Relaxed structures: In2GaAlO6

Biaxial strain was applied to In2GaAlO6 in the (001) plane. Positive strain is tensile. Indices refer to the conventional cell of the ordered crystal (Cm). The atoms and the rest of the lattice relaxed, so that the only stress is the imposed one.

In2GaAlO6 (Cm), -2% biaxial strain in the (001) plane, relaxed in PBEsol (VASP):
{"group": "Cm", "cell": {"a": 11.893, "b": 3.064, "c": 6.481, "beta": 105.06}, "sites": [["Al", "2a", 0.3481, 0, 0.6823], ["Ga", "2a", 0.1024, 0, 0.8161], ["In", "2a", 0.1508, 0.5, 0.3472], ["In", "2a", 0.3624, 0.5, 0.1648], ["O", "2a", 0.0131, 0.5, 0.7625], ["O", "2a", 0.1754, 0, 0.5886], ["O", "2a", 0.1959, 0, 0.1055], ["O", "2a", 0.3348, 0.5, 0.8427], ["O", "2a", 0.3363, 0.5, 0.4732], ["O", "2a", 0.4808, 0, 0.2171]]}

In2GaAlO6 (Cm), -1% biaxial strain in the (001) plane, relaxed in PBEsol (VASP):
{"group": "Cm", "cell": {"a": 12.014, "b": 3.096, "c": 6.442, "beta": 105.73}, "sites": [["Al", "2a", 0.1517, 0.5, 0.3168], ["Ga", "2a", 0.3994, 0.5, 0.1894], ["In", "2a", 0.1361, 0, 0.8323], ["In", "2a", 0.3491, 0, 0.6573], ["O", "2a", 0.0198, 0.5, 0.7726], ["O", "2a", 0.1621, 0, 0.1557], ["O", "2a", 0.1651, 0, 0.527], ["O", "2a", 0.3059, 0.5, 0.8965], ["O", "2a", 0.3237, 0.5, 0.4121], ["O", "2a", 0.4872, 0, 0.2401]]}

In2GaAlO6 (Cm), +1% biaxial strain in the (001) plane, relaxed in PBEsol (VASP):
{"group": "Cm", "cell": {"a": 12.256, "b": 3.158, "c": 6.355, "beta": 106.63}, "sites": [["Al", "2a", 0.1518, 0.5, 0.3148], ["Ga", "2a", 0.4031, 0.5, 0.1982], ["In", "2a", 0.1307, 0, 0.8251], ["In", "2a", 0.3486, 0, 0.6659], ["O", "2a", 0.019, 0.5, 0.7587], ["O", "2a", 0.1578, 0, 0.1524], ["O", "2a", 0.1673, 0, 0.5277], ["O", "2a", 0.3109, 0.5, 0.8993], ["O", "2a", 0.3222, 0.5, 0.413], ["O", "2a", 0.4887, 0, 0.2449]]}

In2GaAlO6 (Cm), +2% biaxial strain in the (001) plane, relaxed in PBEsol (VASP):
{"group": "Cm", "cell": {"a": 12.378, "b": 3.189, "c": 6.309, "beta": 106.81}, "sites": [["Al", "2a", 0.3479, 0, 0.686], ["Ga", "2a", 0.0948, 0, 0.7981], ["In", "2a", 0.152, 0.5, 0.3303], ["In", "2a", 0.3735, 0.5, 0.1793], ["O", "2a", 0.0101, 0.5, 0.7525], ["O", "2a", 0.1785, 0, 0.587], ["O", "2a", 0.1854, 0, 0.0993], ["O", "2a", 0.3318, 0.5, 0.4715], ["O", "2a", 0.3436, 0.5, 0.8492], ["O", "2a", 0.4824, 0, 0.2468]]}

In2GaAlO6 (Cm), +2% biaxial strain in the (001) plane, other dimensions held, relaxed in PBEsol (VASP):
{"group": "Cm", "cell": {"a": 12.378, "b": 3.189, "c": 6.409, "beta": 106.56}, "sites": [["Al", "2a", 0.1519, 0.5, 0.3143], ["Ga", "2a", 0.404, 0.5, 0.1989], ["In", "2a", 0.1284, 0, 0.8239], ["In", "2a", 0.3483, 0, 0.6659], ["O", "2a", 0.0184, 0.5, 0.7565], ["O", "2a", 0.1559, 0, 0.1515], ["O", "2a", 0.1684, 0, 0.5298], ["O", "2a", 0.3139, 0.5, 0.9003], ["O", "2a", 0.3216, 0.5, 0.4118], ["O", "2a", 0.489, 0, 0.2471]]}
